Relaxed structures: Nb3VO8

In Nb3VO8, every Nb atom was replaced by Ta, W or Ir. Each began in the structure of Nb3VO8, and the atoms and the lattice relaxed within its symmetry.

Nb3VO8 (Cmmm), spin-polarized, unstable to distortion according to a learned potential, relaxed in PBE (VASP):
{"group": "Cmmm", "cell": {"a": 6.782, "b": 6.848, "c": 6.003}, "sites": [["Nb", "2a", 0, 0, 0], ["Nb", "4l", 0, 0.5, 0.2605], ["O", "4i", 0, 0.2967, 0], ["O", "4j", 0, 0.2926, 0.5], ["O", "8o", 0.2019, 0, 0.245], ["V", "2d", 0, 0, 0.5]]}

Ir3VO8 (Cmmm), held on the lattice of Nb3VO8, spin-polarized, relaxed in PBE (VASP):
{"group": "Cmmm", "cell": {"a": 6.783, "b": 6.849, "c": 6.003}, "sites": [["Ir", "2a", 0, 0, 0], ["Ir", "4l", 0, 0.5, 0.2523], ["O", "4i", 0, 0.3011, 0], ["O", "4j", 0, 0.3005, 0.5], ["O", "8o", 0.1958, 0, 0.2646], ["V", "2d", 0, 0, 0.5]]}
